Relaxed structures: Ge2SnS2Se

In Ge2SnS2Se, a fraction x of the Se atoms was replaced by Te. Every composition used one cell of 12 atoms with 2 of these sites, and the atoms and the lattice relaxed.

Ge2SnS2Se (Cm), relaxed in PBEsol (our DFT code):
{"group": "Cm", "cell": {"a": 6.762, "b": 3.898, "c": 9.83, "beta": 90.17}, "sites": [["Ge", "2a", 0.0027, 0, 0.0079], ["Ge", "2a", 0.17, 0.5, 0.3139], ["S", "2a", 0.331, 0, 0.1825], ["S", "2a", 0.4973, 0.5, 0.4887], ["Se", "2a", 0.1649, 0.5, 0.8607], ["Sn", "2a", 0.3341, 0, 0.6463]]}

Ge2SnS2Se (Cm), relaxed in SOGGA (VASP):
{"group": "Cm", "cell": {"a": 6.725, "b": 3.876, "c": 9.67, "beta": 90.16}, "sites": [["Ge", "2a", 0.0033, 0, 0.0123], ["Ge", "2a", 0.1708, 0.5, 0.3168], ["S", "2a", 0.3304, 0, 0.179], ["S", "2a", 0.4968, 0.5, 0.4838], ["Se", "2a", 0.1644, 0.5, 0.8585], ["Sn", "2a", 0.3344, 0, 0.6496]]}

Ge2SnS2Se (Cm), relaxed in r2SCAN (our DFT code) (doubtful: it relaxed to a cell whose proportions differ from the given one's by over 8%):
{"group": "Cm", "cell": {"a": 6.714, "b": 3.88, "c": 10.964, "beta": 90.06}, "sites": [["Ge", "2a", 0.1669, 0.5, 0.6966], ["Ge", "2a", 0.5, 0.5, 0.0041], ["S", "2a", 0.3334, 0, 0.8057], ["S", "2a", 0.4999, 0.5, 0.4991], ["Se", "2a", 0.1666, 0.5, 0.1273], ["Sn", "2a", 0.3333, 0, 0.3673]]}

Ge2SnS2Se (Cm), relaxed in HSEsol (our DFT code):
{"group": "Cm", "cell": {"a": 6.715, "b": 3.876, "c": 10.169, "beta": 90.01}, "sites": [["Ge", "2a", 0, 0, 0.9986], ["Ge", "2a", 0.1669, 0.5, 0.6913], ["S", "2a", 0.3333, 0, 0.8116], ["S", "2a", 0.4999, 0.5, 0.5046], ["Se", "2a", 0.1666, 0.5, 0.1341], ["Sn", "2a", 0.3333, 0, 0.3598]]}

Ge2SnS2Se (Cm), relaxed in HSE06 (our DFT code) (doubtful: it relaxed to a cell whose proportions differ from the given one's by over 8%):
{"group": "Cm", "cell": {"a": 6.754, "b": 3.897, "c": 10.627, "beta": 90.0}, "sites": [["Ge", "2a", 0.1664, 0.5, 0.6945], ["Ge", "2a", 0.4996, 0.5, 0.0026], ["S", "2a", 0.0003, 0, 0.5002], ["S", "2a", 0.3336, 0, 0.808], ["Se", "2a", 0.1668, 0.5, 0.1309], ["Sn", "2a", 0.3332, 0, 0.3637]]}

Ge4Sn2S4TeSe (Cm), relaxed in SOGGA (VASP):
{"group": "Cm", "cell": {"a": 20.774, "b": 3.922, "c": 6.762, "beta": 108.74}, "sites": [["Ge", "2a", 0.0088, 0, 0.9977], ["Ge", "2a", 0.0089, 0.5, 0.5219], ["Ge", "2a", 0.1558, 0.5, 0.3249], ["Ge", "2a", 0.1588, 0, 0.8252], ["S", "2a", 0.0905, 0, 0.4248], ["S", "2a", 0.0938, 0.5, 0.9242], ["S", "2a", 0.2364, 0, 0.2342], ["S", "2a", 0.2462, 0.5, 0.7452], ["Se", "2a", 0.4332, 0.5, 0.6007], ["Sn", "2a", 0.3169, 0.5, 0.1584], ["Sn", "2a", 0.3232, 0, 0.6476], ["Te", "2a", 0.4275, 0, 0.0951]]}

Ge4Sn2S4TeSe (Cm), relaxed in r2SCAN (our DFT code) (doubtful: it relaxed to a cell whose proportions differ from the given one's by over 8%):
{"group": "Cm", "cell": {"a": 23.059, "b": 3.936, "c": 6.772, "beta": 106.72}, "sites": [["Ge", "2a", 0.0018, 0.5, 0.51], ["Ge", "2a", 0.1511, 0.5, 0.3173], ["Ge", "2a", 0.1527, 0, 0.8195], ["Ge", "2a", 0.4998, 0.5, 0.9924], ["S", "2a", 0.0976, 0, 0.4311], ["S", "2a", 0.0994, 0.5, 0.9314], ["S", "2a", 0.2436, 0, 0.2413], ["S", "2a", 0.2557, 0.5, 0.756], ["Se", "2a", 0.4411, 0.5, 0.6091], ["Sn", "2a", 0.3109, 0.5, 0.155], ["Sn", "2a", 0.3167, 0, 0.6402], ["Te", "2a", 0.4295, 0, 0.0968]]}

Ge4Sn2S4TeSe (Cm), relaxed in HSEsol (our DFT code):
{"group": "Cm", "cell": {"a": 21.736, "b": 3.915, "c": 6.764, "beta": 107.93}, "sites": [["Ge", "2a", 0.0036, 0, 0.9938], ["Ge", "2a", 0.0044, 0.5, 0.5149], ["Ge", "2a", 0.1524, 0.5, 0.3203], ["Ge", "2a", 0.1556, 0, 0.8261], ["S", "2a", 0.094, 0, 0.4257], ["S", "2a", 0.0973, 0.5, 0.9293], ["S", "2a", 0.2405, 0, 0.2347], ["S", "2a", 0.2527, 0.5, 0.7533], ["Se", "2a", 0.4376, 0.5, 0.6052], ["Sn", "2a", 0.3135, 0.5, 0.1564], ["Sn", "2a", 0.3198, 0, 0.6455], ["Te", "2a", 0.4285, 0, 0.0947]]}

Ge4Sn2S4TeSe (Cm), relaxed in HSE06 (our DFT code):
{"group": "Cm", "cell": {"a": 22.575, "b": 3.941, "c": 6.803, "beta": 107.29}, "sites": [["Ge", "2a", 0.0012, 0, 0.9916], ["Ge", "2a", 0.0025, 0.5, 0.5119], ["Ge", "2a", 0.1516, 0.5, 0.3178], ["Ge", "2a", 0.1536, 0, 0.821], ["S", "2a", 0.0962, 0, 0.4301], ["S", "2a", 0.0985, 0.5, 0.9307], ["S", "2a", 0.2431, 0, 0.2404], ["S", "2a", 0.2547, 0.5, 0.7554], ["Se", "2a", 0.4392, 0.5, 0.6074], ["Sn", "2a", 0.3121, 0.5, 0.1547], ["Sn", "2a", 0.3179, 0, 0.6428], ["Te", "2a", 0.4293, 0, 0.0963]]}

Ge2SnS2Te (Cm), relaxed in PBEsol (our DFT code):
{"group": "Cm", "cell": {"a": 6.919, "b": 3.989, "c": 10.006, "beta": 90.21}, "sites": [["Ge", "2a", 0.0023, 0, 0.0208], ["Ge", "2a", 0.1705, 0.5, 0.313], ["S", "2a", 0.3309, 0, 0.1904], ["S", "2a", 0.4971, 0.5, 0.4846], ["Sn", "2a", 0.3339, 0, 0.6311], ["Te", "2a", 0.1653, 0.5, 0.86]]}

Ge2SnS2Te (Cm), relaxed in r2SCAN (our DFT code) (doubtful: it relaxed to a cell whose proportions differ from the given one's by over 8%):
{"group": "Cm", "cell": {"a": 6.93, "b": 4.004, "c": 10.828, "beta": 90.04}, "sites": [["Ge", "2a", 0.0001, 0, 0.993], ["Ge", "2a", 0.1671, 0.5, 0.6942], ["S", "2a", 0.3333, 0, 0.7998], ["S", "2a", 0.4997, 0.5, 0.5024], ["Sn", "2a", 0.3332, 0, 0.3758], ["Te", "2a", 0.1665, 0.5, 0.1348]]}

Ge2SnS2Te (Cm), relaxed in HSEsol (our DFT code):
{"group": "Cm", "cell": {"a": 6.881, "b": 3.975, "c": 10.277, "beta": 90.04}, "sites": [["Ge", "2a", 0.0003, 0, 0.0142], ["Ge", "2a", 0.3334, 0, 0.3092], ["S", "2a", 0.1663, 0.5, 0.1949], ["S", "2a", 0.4999, 0.5, 0.4913], ["Sn", "2a", 0.1669, 0.5, 0.6277], ["Te", "2a", 0.3332, 0, 0.8627]]}

Ge2SnS2Te (Cm), relaxed in HSE06 (our DFT code):
{"group": "Cm", "cell": {"a": 6.932, "b": 4.003, "c": 10.662, "beta": 90.03}, "sites": [["Ge", "2a", 0.0004, 0, 0.0096], ["Ge", "2a", 0.3337, 0, 0.3067], ["S", "2a", 0.1663, 0.5, 0.1979], ["S", "2a", 0.4997, 0.5, 0.4958], ["Sn", "2a", 0.1669, 0.5, 0.6256], ["Te", "2a", 0.3332, 0, 0.8644]]}
